Relaxed structures: CdZn2Se3

In CdZn2Se3, one Cd atom in 6 (site 2 of 2) was replaced by Cu, Ga or In. All runs used one cell of 36 atoms, in which the atoms and the lattice relaxed.

Cu substituting for Cd (site 2 of 2) in CdZn2Se3 (P3m1), 1 in 6, spin-polarized, relaxed in r2SCAN:
{"group": "P31m", "cell": {"a": 7.04, "c": 20.289}, "sites": [["Cd", "1a", 0, 0, 0.3308], ["Cd", "2b", "1/3", "2/3", 0.3357], ["Cd", "2b", "1/3", "2/3", 0.6714], ["Cu", "1a", 0, 0, 0.6737], ["Se", "1a", 0, 0, 0.1208], ["Se", "1a", 0, 0, 0.4609], ["Se", "1a", 0, 0, 0.7932], ["Se", "2b", "1/3", "2/3", 0.1193], ["Se", "2b", "1/3", "2/3", 0.4659], ["Se", "2b", "1/3", "2/3", 0.8011], ["Se", "3c", 0, 0.6633, 0.2793], ["Se", "3c", 0, 0.6682, 0.9593], ["Se", "3c", 0, 0.6933, 0.6241], ["Zn", "1a", 0, 0, 0.9996], ["Zn", "2b", "1/3", "2/3", 0.9978], ["Zn", "3c", 0, 0.6653, 0.1585], ["Zn", "3c", 0, 0.6714, 0.5038], ["Zn", "3c", 0, 0.6734, 0.8379]]}

Cu substituting for Cd (site 2 of 2) in CdZn2Se3 (P3m1), 1 in 6, spin-polarized, relaxed in PBE:
{"group": "P31m", "cell": {"a": 7.124, "c": 20.492}, "sites": [["Cd", "1a", 0, 0, 0.3311], ["Cd", "2b", "1/3", "2/3", 0.3355], ["Cd", "2b", "1/3", "2/3", 0.671], ["Cu", "1a", 0, 0, 0.6734], ["Se", "1a", 0, 0, 0.1209], ["Se", "1a", 0, 0, 0.4611], ["Se", "1a", 0, 0, 0.7927], ["Se", "2b", "1/3", "2/3", 0.1196], ["Se", "2b", "1/3", "2/3", 0.4656], ["Se", "2b", "1/3", "2/3", 0.8008], ["Se", "3c", 0, 0.6637, 0.2799], ["Se", "3c", 0, 0.6681, 0.9593], ["Se", "3c", 0, 0.6933, 0.6244], ["Zn", "1a", 0, 0, 0.9994], ["Zn", "2b", "1/3", "2/3", 0.9978], ["Zn", "3c", 0, 0.6654, 0.1587], ["Zn", "3c", 0, 0.6711, 0.5038], ["Zn", "3c", 0, 0.6735, 0.8375]]}

Ga substituting for Cd (site 2 of 2) in CdZn2Se3 (P3m1), 1 in 6, relaxed in r2SCAN:
{"group": "P31m", "cell": {"a": 7.074, "c": 20.452}, "sites": [["Cd", "1a", 0, 0, 0.3313], ["Cd", "2b", "1/3", "2/3", 0.3324], ["Cd", "2b", "1/3", "2/3", 0.6737], ["Ga", "1a", 0, 0, 0.6715], ["Se", "1a", 0, 0, 0.1205], ["Se", "1a", 0, 0, 0.4608], ["Se", "1a", 0, 0, 0.8014], ["Se", "2b", "1/3", "2/3", 0.1207], ["Se", "2b", "1/3", "2/3", 0.4622], ["Se", "2b", "1/3", "2/3", 0.8025], ["Se", "3c", 0, 0.6658, 0.2786], ["Se", "3c", 0, 0.6663, 0.9617], ["Se", "3c", 0, 0.6777, 0.6202], ["Zn", "1a", 0, 0, 0.0001], ["Zn", "2b", "1/3", "2/3", 0.0006], ["Zn", "3c", 0, 0.6667, 0.1587], ["Zn", "3c", 0, 0.6672, 0.499], ["Zn", "3c", 0, 0.6678, 0.8418]]}

Ga substituting for Cd (site 2 of 2) in CdZn2Se3 (P3m1), 1 in 6, relaxed in PBE:
{"group": "P31m", "cell": {"a": 7.164, "c": 20.65}, "sites": [["Cd", "1a", 0, 0, 0.3311], ["Cd", "2b", "1/3", "2/3", 0.3321], ["Cd", "2b", "1/3", "2/3", 0.6734], ["Ga", "1a", 0, 0, 0.6715], ["Se", "1a", 0, 0, 0.1207], ["Se", "1a", 0, 0, 0.4608], ["Se", "1a", 0, 0, 0.8011], ["Se", "2b", "1/3", "2/3", 0.1209], ["Se", "2b", "1/3", "2/3", 0.462], ["Se", "2b", "1/3", "2/3", 0.8023], ["Se", "3c", 0, 0.6661, 0.2793], ["Se", "3c", 0, 0.6664, 0.9617], ["Se", "3c", 0, 0.6769, 0.6204], ["Zn", "1a", 0, 0, 0.0001], ["Zn", "2b", "1/3", "2/3", 0.0006], ["Zn", "3c", 0, 0.6668, 0.159], ["Zn", "3c", 0, 0.6672, 0.4989], ["Zn", "3c", 0, 0.6676, 0.8415]]}

In substituting for Cd (site 2 of 2) in CdZn2Se3 (P3m1), 1 in 6, spin-polarized, relaxed in r2SCAN:
{"group": "P31m", "cell": {"a": 7.093, "c": 20.582}, "sites": [["Cd", "1a", 0, 0, 0.332], ["Cd", "2b", "1/3", "2/3", 0.3299], ["Cd", "2b", "1/3", "2/3", 0.6741], ["In", "1a", 0, 0, 0.6742], ["Se", "1a", 0, 0, 0.12], ["Se", "1a", 0, 0, 0.4608], ["Se", "1a", 0, 0, 0.8108], ["Se", "2b", "1/3", "2/3", 0.1217], ["Se", "2b", "1/3", "2/3", 0.4588], ["Se", "2b", "1/3", "2/3", 0.8029], ["Se", "3c", 0, 0.6624, 0.6165], ["Se", "3c", 0, 0.6642, 0.9635], ["Se", "3c", 0, 0.6682, 0.2779], ["Zn", "1a", 0, 0, 0.0001], ["Zn", "2b", "1/3", "2/3", 0.0025], ["Zn", "3c", 0, 0.6636, 0.8442], ["Zn", "3c", 0, 0.6644, 0.4964], ["Zn", "3c", 0, 0.6679, 0.1588]]}

In substituting for Cd (site 2 of 2) in CdZn2Se3 (P3m1), 1 in 6, spin-polarized, relaxed in PBE:
{"group": "P31m", "cell": {"a": 7.186, "c": 20.764}, "sites": [["Cd", "1a", 0, 0, 0.3317], ["Cd", "2b", "1/3", "2/3", 0.3298], ["Cd", "2b", "1/3", "2/3", 0.6739], ["In", "1a", 0, 0, 0.6737], ["Se", "1a", 0, 0, 0.1204], ["Se", "1a", 0, 0, 0.4608], ["Se", "1a", 0, 0, 0.8093], ["Se", "2b", "1/3", "2/3", 0.1219], ["Se", "2b", "1/3", "2/3", 0.459], ["Se", "2b", "1/3", "2/3", 0.8028], ["Se", "3c", 0, 0.6618, 0.6171], ["Se", "3c", 0, 0.6646, 0.9633], ["Se", "3c", 0, 0.668, 0.2787], ["Zn", "1a", 0, 0, 0.0002], ["Zn", "2b", "1/3", "2/3", 0.0023], ["Zn", "3c", 0, 0.6637, 0.8437], ["Zn", "3c", 0, 0.6645, 0.4963], ["Zn", "3c", 0, 0.6678, 0.159]]}
